Relaxed structures: GeSiC2

Biaxial strain was applied to GeSiC2 in the (001) plane. Positive strain is tensile. The atoms and the rest of the lattice relaxed, so that the only stress is the imposed one.

GeSiC2 (P-4m2), relaxed in r2SCAN (VASP):
{"group": "P-4m2", "cell": {"a": 3.156, "c": 4.457}, "sites": [["C", "2g", 0, 0.5, 0.2641], ["Ge", "1b", 0.5, 0.5, 0], ["Si", "1d", 0, 0, 0.5]]}

GeSiC2 (P-4m2), relaxed in PBEsol+D3(BJ) (GPAW):
{"group": "P-4m2", "cell": {"a": 3.148, "c": 4.442}, "sites": [["C", "2g", 0, 0.5, 0.2644], ["Ge", "1b", 0.5, 0.5, 0], ["Si", "1d", 0, 0, 0.5]]}

GeSiC2 (P-4m2), relaxed in r2SCAN+D3(BJ) (VASP):
{"group": "P-4m2", "cell": {"a": 3.146, "c": 4.444}, "sites": [["C", "2g", 0, 0.5, 0.2641], ["Ge", "1b", 0.5, 0.5, 0], ["Si", "1d", 0, 0, 0.5]]}

GeSiC2 (P-4m2), relaxed in TM (VASP):
{"group": "P-4m2", "cell": {"a": 3.145, "c": 4.444}, "sites": [["C", "2g", 0, 0.5, 0.2643], ["Ge", "1b", 0.5, 0.5, 0], ["Si", "1d", 0, 0, 0.5]]}

GeSiC2 (P-4m2), -1.2% biaxial strain in the (001) plane, relaxed in r2SCAN (VASP):
{"group": "P-4m2", "cell": {"a": 3.119, "c": 4.492}, "sites": [["C", "2g", 0, 0.5, 0.2638], ["Ge", "1b", 0.5, 0.5, 0], ["Si", "1d", 0, 0, 0.5]]}

GeSiC2 (P-4m2), -1.2% biaxial strain in the (001) plane, relaxed in PBEsol (VASP):
{"group": "P-4m2", "cell": {"a": 3.118, "c": 4.492}, "sites": [["C", "2g", 0, 0.5, 0.263], ["Ge", "1b", 0.5, 0.5, 0], ["Si", "1d", 0, 0, 0.5]]}

GeSiC2 (P-4m2), -1.2% biaxial strain in the (001) plane, relaxed in PBEsol+D3(BJ) (GPAW):
{"group": "P-4m2", "cell": {"a": 3.11, "c": 4.482}, "sites": [["C", "2g", 0, 0.5, 0.2641], ["Ge", "1b", 0.5, 0.5, 0], ["Si", "1d", 0, 0, 0.5]]}

GeSiC2 (P-4m2), -1.2% biaxial strain in the (001) plane, relaxed in r2SCAN+D3(BJ) (VASP):
{"group": "P-4m2", "cell": {"a": 3.109, "c": 4.479}, "sites": [["C", "2g", 0, 0.5, 0.2638], ["Ge", "1b", 0.5, 0.5, 0], ["Si", "1d", 0, 0, 0.5]]}

GeSiC2 (P-4m2), -1.2% biaxial strain in the (001) plane, relaxed in TM (VASP):
{"group": "P-4m2", "cell": {"a": 3.107, "c": 4.484}, "sites": [["C", "2g", 0, 0.5, 0.264], ["Ge", "1b", 0.5, 0.5, 0], ["Si", "1d", 0, 0, 0.5]]}

GeSiC2 (P-4m2), +1.2% biaxial strain in the (001) plane, relaxed in r2SCAN (VASP):
{"group": "P-4m2", "cell": {"a": 3.194, "c": 4.421}, "sites": [["C", "2g", 0, 0.5, 0.2644], ["Ge", "1b", 0.5, 0.5, 0], ["Si", "1d", 0, 0, 0.5]]}

GeSiC2 (P-4m2), +1.2% biaxial strain in the (001) plane, relaxed in PBEsol (VASP):
{"group": "P-4m2", "cell": {"a": 3.194, "c": 4.415}, "sites": [["C", "2g", 0, 0.5, 0.2638], ["Ge", "1b", 0.5, 0.5, 0], ["Si", "1d", 0, 0, 0.5]]}

GeSiC2 (P-4m2), +1.2% biaxial strain in the (001) plane, relaxed in PBEsol+D3(BJ) (GPAW):
{"group": "P-4m2", "cell": {"a": 3.186, "c": 4.4}, "sites": [["C", "2g", 0, 0.5, 0.2647], ["Ge", "1b", 0.5, 0.5, 0], ["Si", "1d", 0, 0, 0.5]]}

GeSiC2 (P-4m2), +1.2% biaxial strain in the (001) plane, relaxed in r2SCAN+D3(BJ) (VASP):
{"group": "P-4m2", "cell": {"a": 3.184, "c": 4.408}, "sites": [["C", "2g", 0, 0.5, 0.2644], ["Ge", "1b", 0.5, 0.5, 0], ["Si", "1d", 0, 0, 0.5]]}

GeSiC2 (P-4m2), +1.2% biaxial strain in the (001) plane, relaxed in TM (VASP):
{"group": "P-4m2", "cell": {"a": 3.183, "c": 4.403}, "sites": [["C", "2g", 0, 0.5, 0.2648], ["Ge", "1b", 0.5, 0.5, 0], ["Si", "1d", 0, 0, 0.5]]}

GeSiC2 (P-4m2), +2.4% biaxial strain in the (001) plane, relaxed in r2SCAN (VASP):
{"group": "P-4m2", "cell": {"a": 3.232, "c": 4.385}, "sites": [["C", "2g", 0, 0.5, 0.2648], ["Ge", "1b", 0.5, 0.5, 0], ["Si", "1d", 0, 0, 0.5]]}

GeSiC2 (P-4m2), +2.4% biaxial strain in the (001) plane, relaxed in PBEsol (VASP):
{"group": "P-4m2", "cell": {"a": 3.232, "c": 4.375}, "sites": [["C", "2g", 0, 0.5, 0.2642], ["Ge", "1b", 0.5, 0.5, 0], ["Si", "1d", 0, 0, 0.5]]}

GeSiC2 (P-4m2), +2.4% biaxial strain in the (001) plane, relaxed in PBEsol+D3(BJ) (GPAW):
{"group": "P-4m2", "cell": {"a": 3.224, "c": 4.357}, "sites": [["C", "2g", 0, 0.5, 0.2651], ["Ge", "1b", 0.5, 0.5, 0], ["Si", "1d", 0, 0, 0.5]]}

GeSiC2 (P-4m2), +2.4% biaxial strain in the (001) plane, relaxed in r2SCAN+D3(BJ) (VASP):
{"group": "P-4m2", "cell": {"a": 3.222, "c": 4.369}, "sites": [["C", "2g", 0, 0.5, 0.2648], ["Ge", "1b", 0.5, 0.5, 0], ["Si", "1d", 0, 0, 0.5]]}

GeSiC2 (P-4m2), +2.4% biaxial strain in the (001) plane, relaxed in TM (VASP):
{"group": "P-4m2", "cell": {"a": 3.221, "c": 4.364}, "sites": [["C", "2g", 0, 0.5, 0.2653], ["Ge", "1b", 0.5, 0.5, 0], ["Si", "1d", 0, 0, 0.5]]}

GeSiC2 (P-4m2), +2.4% biaxial strain in the (001) plane, other dimensions held, relaxed in r2SCAN (VASP):
{"group": "P-4m2", "cell": {"a": 3.232, "c": 4.457}, "sites": [["C", "2g", 0, 0.5, 0.2645], ["Ge", "1b", 0.5, 0.5, 0], ["Si", "1d", 0, 0, 0.5]]}

GeSiC2 (P-4m2), +2.4% biaxial strain in the (001) plane, other dimensions held, relaxed in PBEsol (VASP):
{"group": "P-4m2", "cell": {"a": 3.232, "c": 4.454}, "sites": [["C", "2g", 0, 0.5, 0.2639], ["Ge", "1b", 0.5, 0.5, 0], ["Si", "1d", 0, 0, 0.5]]}

GeSiC2 (P-4m2), +2.4% biaxial strain in the (001) plane, other dimensions held, relaxed in PBEsol+D3(BJ) (GPAW):
{"group": "P-4m2", "cell": {"a": 3.224, "c": 4.442}, "sites": [["C", "2g", 0, 0.5, 0.2647], ["Ge", "1b", 0.5, 0.5, 0], ["Si", "1d", 0, 0, 0.5]]}

GeSiC2 (P-4m2), +2.4% biaxial strain in the (001) plane, other dimensions held, relaxed in r2SCAN+D3(BJ) (VASP):
{"group": "P-4m2", "cell": {"a": 3.222, "c": 4.444}, "sites": [["C", "2g", 0, 0.5, 0.2645], ["Ge", "1b", 0.5, 0.5, 0], ["Si", "1d", 0, 0, 0.5]]}

GeSiC2 (P-4m2), +2.4% biaxial strain in the (001) plane, other dimensions held, relaxed in TM (VASP):
{"group": "P-4m2", "cell": {"a": 3.221, "c": 4.444}, "sites": [["C", "2g", 0, 0.5, 0.2649], ["Ge", "1b", 0.5, 0.5, 0], ["Si", "1d", 0, 0, 0.5]]}
